Relaxed structures: Ge5Si

Biaxial strain was applied to Ge5Si in the (001) plane. Positive strain is tensile. The atoms and the rest of the lattice relaxed, so that the only stress is the imposed one.

Ge5Si (I-4m2), relaxed in HSE06 (VASP):
{"group": "I-4m2", "cell": {"a": 3.98, "c": 16.883}, "sites": [["Ge", "2a", 0, 0, 0], ["Ge", "4e", 0, 0, 0.3309], ["Ge", "4f", 0, 0.5, 0.0844], ["Si", "2d", 0, 0.5, 0.75]]}

Ge5Si (I-4m2), relaxed in SOGGA (VASP):
{"group": "I-4m2", "cell": {"a": 3.967, "c": 16.78}, "sites": [["Ge", "2a", 0, 0, 0], ["Ge", "4e", 0, 0, 0.3308], ["Ge", "4f", 0, 0.5, 0.0844], ["Si", "2d", 0, 0.5, 0.75]]}

Ge5Si (I-4m2), relaxed in rSCAN (GPAW):
{"group": "I-4m2", "cell": {"a": 3.988, "c": 16.888}, "sites": [["Ge", "2a", 0, 0, 0], ["Ge", "4e", 0, 0, 0.331], ["Ge", "4f", 0, 0.5, 0.0843], ["Si", "2d", 0, 0.5, 0.75]]}

Ge5Si (I-4m2), -0.8% biaxial strain in the (001) plane, relaxed in HSE06 (VASP):
{"group": "I-4m2", "cell": {"a": 3.947, "c": 16.98}, "sites": [["Ge", "2a", 0, 0, 0], ["Ge", "4e", 0, 0, 0.3309], ["Ge", "4f", 0, 0.5, 0.0844], ["Si", "2d", 0, 0.5, 0.75]]}

Ge5Si (I-4m2), -0.8% biaxial strain in the (001) plane, relaxed in PBEsol (Quantum ESPRESSO):
{"group": "I-4m2", "cell": {"a": 3.95, "c": 16.948}, "sites": [["Ge", "2a", 0, 0, 0], ["Ge", "4e", 0, 0, 0.3308], ["Ge", "4f", 0, 0.5, 0.0844], ["Si", "2d", 0, 0.5, 0.75]]}

Ge5Si (I-4m2), -0.8% biaxial strain in the (001) plane, relaxed in r2SCAN (VASP):
{"group": "I-4m2", "cell": {"a": 3.95, "c": 16.958}, "sites": [["Ge", "2a", 0, 0, 0], ["Ge", "4e", 0, 0, 0.3309], ["Ge", "4f", 0, 0.5, 0.0843], ["Si", "2d", 0, 0.5, 0.75]]}

Ge5Si (I-4m2), -0.8% biaxial strain in the (001) plane, relaxed in SOGGA (VASP):
{"group": "I-4m2", "cell": {"a": 3.935, "c": 16.881}, "sites": [["Ge", "2a", 0, 0, 0], ["Ge", "4e", 0, 0, 0.3309], ["Ge", "4f", 0, 0.5, 0.0843], ["Si", "2d", 0, 0.5, 0.75]]}

Ge5Si (I-4m2), -0.8% biaxial strain in the (001) plane, relaxed in rSCAN (GPAW):
{"group": "I-4m2", "cell": {"a": 3.956, "c": 16.984}, "sites": [["Ge", "2a", 0, 0, 0], ["Ge", "4e", 0, 0, 0.331], ["Ge", "4f", 0, 0.5, 0.0843], ["Si", "2d", 0, 0.5, 0.75]]}

Ge5Si (I-4m2), +0.8% biaxial strain in the (001) plane, relaxed in HSE06 (VASP):
{"group": "I-4m2", "cell": {"a": 4.011, "c": 16.812}, "sites": [["Ge", "2a", 0, 0, 0], ["Ge", "4e", 0, 0, 0.3308], ["Ge", "4f", 0, 0.5, 0.0844], ["Si", "2d", 0, 0.5, 0.75]]}

Ge5Si (I-4m2), +0.8% biaxial strain in the (001) plane, relaxed in PBEsol (Quantum ESPRESSO):
{"group": "I-4m2", "cell": {"a": 4.014, "c": 16.743}, "sites": [["Ge", "2a", 0, 0, 0], ["Ge", "4e", 0, 0, 0.3308], ["Ge", "4f", 0, 0.5, 0.0844], ["Si", "2d", 0, 0.5, 0.75]]}

Ge5Si (I-4m2), +0.8% biaxial strain in the (001) plane, relaxed in r2SCAN (VASP):
{"group": "I-4m2", "cell": {"a": 4.014, "c": 16.777}, "sites": [["Ge", "2a", 0, 0, 0], ["Ge", "4e", 0, 0, 0.3308], ["Ge", "4f", 0, 0.5, 0.0844], ["Si", "2d", 0, 0.5, 0.75]]}

Ge5Si (I-4m2), +0.8% biaxial strain in the (001) plane, relaxed in SOGGA (VASP):
{"group": "I-4m2", "cell": {"a": 3.998, "c": 16.671}, "sites": [["Ge", "2a", 0, 0, 0], ["Ge", "4e", 0, 0, 0.3308], ["Ge", "4f", 0, 0.5, 0.0844], ["Si", "2d", 0, 0.5, 0.75]]}

Ge5Si (I-4m2), +0.8% biaxial strain in the (001) plane, relaxed in rSCAN (GPAW):
{"group": "I-4m2", "cell": {"a": 4.019, "c": 16.799}, "sites": [["Ge", "2a", 0, 0, 0], ["Ge", "4e", 0, 0, 0.331], ["Ge", "4f", 0, 0.5, 0.0843], ["Si", "2d", 0, 0.5, 0.75]]}

Ge5Si (I-4m2), +1.6% biaxial strain in the (001) plane, relaxed in HSE06 (VASP):
{"group": "I-4m2", "cell": {"a": 4.043, "c": 16.719}, "sites": [["Ge", "2a", 0, 0, 0], ["Ge", "4e", 0, 0, 0.3308], ["Ge", "4f", 0, 0.5, 0.0844], ["Si", "2d", 0, 0.5, 0.75]]}

Ge5Si (I-4m2), +1.6% biaxial strain in the (001) plane, relaxed in PBEsol (Quantum ESPRESSO):
{"group": "I-4m2", "cell": {"a": 4.045, "c": 16.638}, "sites": [["Ge", "2a", 0, 0, 0], ["Ge", "4e", 0, 0, 0.3307], ["Ge", "4f", 0, 0.5, 0.0844], ["Si", "2d", 0, 0.5, 0.75]]}

Ge5Si (I-4m2), +1.6% biaxial strain in the (001) plane, relaxed in r2SCAN (VASP):
{"group": "I-4m2", "cell": {"a": 4.045, "c": 16.682}, "sites": [["Ge", "2a", 0, 0, 0], ["Ge", "4e", 0, 0, 0.3308], ["Ge", "4f", 0, 0.5, 0.0844], ["Si", "2d", 0, 0.5, 0.75]]}

Ge5Si (I-4m2), +1.6% biaxial strain in the (001) plane, relaxed in SOGGA (VASP):
{"group": "I-4m2", "cell": {"a": 4.03, "c": 16.56}, "sites": [["Ge", "2a", 0, 0, 0], ["Ge", "4e", 0, 0, 0.3308], ["Ge", "4f", 0, 0.5, 0.0844], ["Si", "2d", 0, 0.5, 0.75]]}

Ge5Si (I-4m2), +1.6% biaxial strain in the (001) plane, relaxed in rSCAN (GPAW):
{"group": "I-4m2", "cell": {"a": 4.051, "c": 16.702}, "sites": [["Ge", "2a", 0, 0, 0], ["Ge", "4e", 0, 0, 0.331], ["Ge", "4f", 0, 0.5, 0.0843], ["Si", "2d", 0, 0.5, 0.75]]}

Ge5Si (I-4m2), +1.6% biaxial strain in the (001) plane, other dimensions held, relaxed in HSE06 (VASP):
{"group": "I-4m2", "cell": {"a": 4.043, "c": 16.884}, "sites": [["Ge", "2a", 0, 0, 0], ["Ge", "4e", 0, 0, 0.3308], ["Ge", "4f", 0, 0.5, 0.0844], ["Si", "2d", 0, 0.5, 0.75]]}

Ge5Si (I-4m2), +1.6% biaxial strain in the (001) plane, other dimensions held, relaxed in PBEsol (Quantum ESPRESSO):
{"group": "I-4m2", "cell": {"a": 4.045, "c": 16.846}, "sites": [["Ge", "2a", 0, 0, 0], ["Ge", "4e", 0, 0, 0.3308], ["Ge", "4f", 0, 0.5, 0.0844], ["Si", "2d", 0, 0.5, 0.75]]}

Ge5Si (I-4m2), +1.6% biaxial strain in the (001) plane, other dimensions held, relaxed in r2SCAN (VASP):
{"group": "I-4m2", "cell": {"a": 4.045, "c": 16.868}, "sites": [["Ge", "2a", 0, 0, 0], ["Ge", "4e", 0, 0, 0.3308], ["Ge", "4f", 0, 0.5, 0.0844], ["Si", "2d", 0, 0.5, 0.75]]}

Ge5Si (I-4m2), +1.6% biaxial strain in the (001) plane, other dimensions held, relaxed in SOGGA (VASP):
{"group": "I-4m2", "cell": {"a": 4.03, "c": 16.779}, "sites": [["Ge", "2a", 0, 0, 0], ["Ge", "4e", 0, 0, 0.3308], ["Ge", "4f", 0, 0.5, 0.0844], ["Si", "2d", 0, 0.5, 0.75]]}

Ge5Si (I-4m2), +1.6% biaxial strain in the (001) plane, other dimensions held, relaxed in rSCAN (GPAW):
{"group": "I-4m2", "cell": {"a": 4.051, "c": 16.888}, "sites": [["Ge", "2a", 0, 0, 0], ["Ge", "4e", 0, 0, 0.331], ["Ge", "4f", 0, 0.5, 0.0843], ["Si", "2d", 0, 0.5, 0.75]]}
